Relaxed structures: PtTe2

In PtTe2, a fraction x of the Pt atoms was replaced by Hf. Every composition used one cell of 6 atoms with 2 of these sites, and the atoms and the lattice relaxed.

PtTe2 (C2/m), relaxed in LDA (SIESTA):
{"group": "C2/m", "cell": {"a": 6.988, "b": 4.037, "c": 5.139, "beta": 90.05}, "sites": [["Pt", "2a", 0, 0, 0], ["Te", "4i", 0.1666, 0.5, 0.2667]]}

HfPtTe4 (C2/m), unstable to distortion according to a learned potential, relaxed in LDA (SIESTA):
{"group": "C2/m", "cell": {"a": 14.071, "b": 3.915, "c": 6.484, "beta": 115.42}, "sites": [["Hf", "2a", 0, 0, 0], ["Pt", "2d", 0, 0.5, 0.5], ["Te", "4i", 0.1315, 0, 0.4761], ["Te", "4i", 0.1349, 0.5, 0.9549]]}

HfTe2 (C2/m), relaxed in LDA (SIESTA):
{"group": "C2/m", "cell": {"a": 6.681, "b": 3.856, "c": 6.495, "beta": 90.08}, "sites": [["Hf", "2a", 0, 0, 0], ["Te", "4i", 0.1664, 0.5, 0.728]]}
